Relaxed structures: MnS

Hydrostatic pressure was applied to MnS. The atoms and the lattice relaxed at each pressure.

MnS (P63mc), at 3 GPa, spin-polarized, not the ground state, relaxed in PBEsol (VASP):
{"group": "P6_3mc", "cell": {"a": 3.84, "c": 6.222}, "sites": [["Mn", "2b", "1/3", "2/3", 0.004], ["S", "2b", "1/3", "2/3", 0.626]]}

MnS (P63mc), at 4.5 GPa, spin-polarized, not the ground state, relaxed in PBEsol (VASP):
{"group": "P6_3mc", "cell": {"a": 3.796, "c": 6.181}, "sites": [["Mn", "2b", "1/3", "2/3", 0.0033], ["S", "2b", "1/3", "2/3", 0.6267]]}

MnS (P63mc), at 6 GPa, spin-polarized, not the ground state, relaxed in PBEsol (VASP):
{"group": "P6_3mc", "cell": {"a": 2.809, "c": 7.153}, "sites": [["Mn", "2b", "1/3", "2/3", 0.9691], ["S", "2b", "1/3", "2/3", 0.6609]]}
